Relaxed structures: TiVO4

In TiVO4, every Ti atom was replaced by Hf or W. Each began in the structure of TiVO4, and the atoms and the lattice relaxed within its symmetry.

WVO4 (I-4m2), held on the lattice of TiVO4, spin-polarized, relaxed in PBE (VASP):
{"group": "I-4m2", "cell": {"a": 3.772, "c": 9.574}, "sites": [["O", "4e", 0, 0, 0.2181], ["O", "4f", 0, 0.5, 0.5458], ["V", "2a", 0, 0, 0], ["W", "2d", 0, 0.5, 0.75]]}
